Relaxed structures: In2Ga2PSb3

In In2Ga2PSb3, every Ga atom was replaced by B or Al. Each began in the structure of In2Ga2PSb3, and the atoms and the lattice relaxed within its symmetry.

In2Al2PSb3 (P3m1), held on the lattice of In2Ga2PSb3, relaxed in PBEsol (VASP):
{"group": "P3m1", "cell": {"a": 4.339, "c": 14.322}, "sites": [["Al", "1b", "1/3", "2/3", 0.5164], ["Al", "1b", "1/3", "2/3", 0.9938], ["In", "1c", "2/3", "1/3", 0.2579], ["In", "1c", "2/3", "1/3", 0.7349], ["P", "1b", "1/3", "2/3", 0.6822], ["Sb", "1b", "1/3", "2/3", 0.1795], ["Sb", "1c", "2/3", "1/3", 0.453], ["Sb", "1c", "2/3", "1/3", 0.9321]]}
